Relaxed structures: PtPdSi

One point defect at a time was put into PtPdSi: Si vacancy; Pd vacancy; Pt vacancy. The perfect cell has 24 atoms. Its lattice was held, and the atoms relaxed.

PtPdSi (I-4m2), relaxed in r2SCAN (VASP):
{"group": "I-4m2", "cell": {"a": 4.056, "c": 5.612}, "sites": [["Pd", "2c", 0, 0.5, 0.25], ["Pt", "2d", 0, 0.5, 0.75], ["Si", "2a", 0, 0, 0]]}

A neutral Si vacancy in PtPdSi (I-4m2), 24-atom cell, relaxed in r2SCAN (VASP):
{"group": "I-4m2", "cell": {"a": 8.111, "c": 11.225}, "sites": [["Pd", "8i", 0, 0.2522, 0.126], ["Pd", "8i", 0, 0.2582, 0.629], ["Pt", "8i", 0, 0.2471, 0.876], ["Pt", "8i", 0, 0.2486, 0.3759], ["Si", "2c", 0, 0.5, 0.25], ["Si", "4e", 0, 0, 0.2507], ["Si", "8g", 0.2495, 0.2495, 0.5]]}

A neutral Pd vacancy in PtPdSi (I-4m2), 24-atom cell, relaxed in r2SCAN (VASP):
{"group": "I-4m2", "cell": {"a": 8.111, "c": 11.225}, "sites": [["Pd", "2b", 0, 0, 0.5], ["Pd", "4f", 0, 0.5, 0.0004], ["Pd", "8h", 0.2489, 0.2511, 0.25], ["Pt", "2c", 0, 0.5, 0.25], ["Pt", "2d", 0, 0.5, 0.75], ["Pt", "4e", 0, 0, 0.247], ["Pt", "8g", 0.2497, 0.2497, 0], ["Si", "8i", 0, 0.2408, 0.1192], ["Si", "8i", 0, 0.2494, 0.6257]]}

A neutral Pd vacancy in PtPdSi (I-4m2), 24-atom cell, relaxed in PBEsol (VASP):
{"group": "I-4m2", "cell": {"a": 8.071, "c": 11.176}, "sites": [["Pd", "2b", 0, 0, 0.5], ["Pd", "4f", 0, 0.5, 0.0006], ["Pd", "8h", 0.2487, 0.2513, 0.25], ["Pt", "2c", 0, 0.5, 0.25], ["Pt", "2d", 0, 0.5, 0.75], ["Pt", "4e", 0, 0, 0.2476], ["Pt", "8g", 0.2497, 0.2497, 0.5], ["Si", "8i", 0, 0.2398, 0.1187], ["Si", "8i", 0, 0.2494, 0.6257]]}

A neutral Pt vacancy in PtPdSi (I-4m2), 24-atom cell, relaxed in r2SCAN (VASP):
{"group": "I-4m2", "cell": {"a": 8.111, "c": 11.225}, "sites": [["Pd", "2c", 0, 0.5, 0.25], ["Pd", "2d", 0, 0.5, 0.75], ["Pd", "4e", 0, 0, 0.2435], ["Pd", "8g", 0.2458, 0.2458, 0], ["Pt", "2b", 0, 0, 0.5], ["Pt", "4f", 0, 0.5, 0.0008], ["Pt", "8h", 0.2493, 0.2507, 0.25], ["Si", "8i", 0, 0.2478, 0.3756], ["Si", "8i", 0, 0.2526, 0.8744]]}

A neutral Pt vacancy in PtPdSi (I-4m2), 24-atom cell, relaxed in PBEsol (VASP):
{"group": "I-4m2", "cell": {"a": 8.071, "c": 11.176}, "sites": [["Pd", "2c", 0, 0.5, 0.25], ["Pd", "2d", 0, 0.5, 0.75], ["Pd", "4e", 0, 0, 0.2445], ["Pd", "8g", 0.2469, 0.2469, 0], ["Pt", "2b", 0, 0, 0.5], ["Pt", "4f", 0, 0.5, 0.0008], ["Pt", "8h", 0.2495, 0.2505, 0.25], ["Si", "8i", 0, 0.2479, 0.3754], ["Si", "8i", 0, 0.2507, 0.8754]]}
